PdPt4Ag4 (I4/mmm)

PdPt4Ag4 was derived from Pd5Ag4 (I4/mmm) by replacing 80% of the Pd by Pt in an ordered pattern.

We optimised the atoms and lattice with plane-wave r2SCAN in our DFT code, keeping the symmetry. For comparison we relaxed it with PBEsol (our DFT code), the machine-learned potential MACE-MPA-0 and SG4 (VASP).

Computing times, on virtual CPUs of a shared Intel Xeon server
Method | k-points | One run
r2SCAN (our DFT code) | 9×9×9 | 2.8 min on 1 CPU
PBEsol (our DFT code) | 9×9×9 | 2.1 min on 1 CPU
SG4 (VASP) | 9×9×9 | not given
MACE-MPA-0 | n/a | under 1 s on 1 CPU
One run is the wall time to compute the 9-atom cell from scratch, at fixed geometry with those k-points, plus any analysis of its bands, orbitals and charges, which differs between methods.

SG4 is a GGA for solids, built on the semiclassical atom's expansion to fourth order. The density of states is a broadened average over interpolated bands, and can be 20% or more from the value at the Fermi level itself.

data_PdPt4Ag4
_symmetry_space_group_name_H-M 'I4/mmm'
_symmetry_Int_Tables_number 139
_cell_length_a 8.492
_cell_length_b 8.492
_cell_length_c 3.979
_cell_angle_alpha 90
_cell_angle_beta 90
_cell_angle_gamma 90
loop_
_atom_site_label
_atom_site_fract_x
_atom_site_fract_y
_atom_site_fract_z
Pd1 0 0 0
Pt1 0.3338 0.3338 0
Ag1 0 0.3311 0

At 0 K, r2SCAN finds no imaginary vibration at the zone centre. Its r2SCAN energy of mixing from Pd5Ag4 and Pt5Ag4 in the I4/mmm structure is +8 meV/atom.

Property | r2SCAN | PBEsol | MACE-MPA-0 | SG4
Formation energy (eV/atom) | −0.004 | 0.023 | 0.031 | 0.029
Volume per atom (Å³) | 15.94 | 15.53 | 16.41 | 15.49
Bulk modulus (GPa) | n/a | 195 | 144 | n/a
Density of states within 0.4 eV of E_F (states/eV per atom) | 0.70 | 0.79 | n/a | 0.79
Shear modulus (GPa) | n/a | 59 | 45 | n/a
Debye temperature from elasticity (K) | n/a | 261 | 229 | n/a

It has no band gap in r2SCAN, and the states at the Fermi level are mainly Pt d.